Relaxed structures: CaMg2Bi2

In CaMg2Bi2, every Bi atom was replaced by N, As or Sb. Each began in the structure of CaMg2Bi2, and the atoms and the lattice relaxed within its symmetry.

CaMg2Bi2 (P-3m1), relaxed in PBE (VASP):
{"group": "P-3m1", "cell": {"a": 4.787, "c": 7.726}, "sites": [["Bi", "2d", "1/3", "2/3", 0.2398], ["Ca", "1a", 0, 0, 0], ["Mg", "2d", "1/3", "2/3", 0.6278]]}

CaMg2Bi2 (P-3m1), relaxed in r2SCAN (VASP):
{"group": "P-3m1", "cell": {"a": 4.76, "c": 7.723}, "sites": [["Bi", "2d", "1/3", "2/3", 0.2421], ["Ca", "1a", 0, 0, 0], ["Mg", "2d", "1/3", "2/3", 0.628]]}

CaMg2As2 (P-3m1), relaxed in PBE (VASP):
{"group": "P-3m1", "cell": {"a": 4.378, "c": 7.146}, "sites": [["As", "2d", "1/3", "2/3", 0.2491], ["Ca", "1a", 0, 0, 0], ["Mg", "2d", "1/3", "2/3", 0.6336]]}

CaMg2Sb2 (P-3m1), relaxed in PBE (VASP):
{"group": "P-3m1", "cell": {"a": 4.689, "c": 7.582}, "sites": [["Ca", "1a", 0, 0, 0], ["Mg", "2d", "1/3", "2/3", 0.6308], ["Sb", "2d", "1/3", "2/3", 0.244]]}

CaMg2Sb2 (P-3m1), held on the lattice of CaMg2Bi2, relaxed in PBE (VASP):
{"group": "P-3m1", "cell": {"a": 4.787, "c": 7.726}, "sites": [["Ca", "1a", 0, 0, 0], ["Mg", "2d", "1/3", "2/3", 0.6311], ["Sb", "2d", "1/3", "2/3", 0.2469]]}

CaMg2Sb2 (P-3m1), held on the lattice of CaMg2Bi2, relaxed in r2SCAN (VASP):
{"group": "P-3m1", "cell": {"a": 4.76, "c": 7.722}, "sites": [["Ca", "1a", 0, 0, 0], ["Mg", "2d", "1/3", "2/3", 0.6309], ["Sb", "2d", "1/3", "2/3", 0.2493]]}
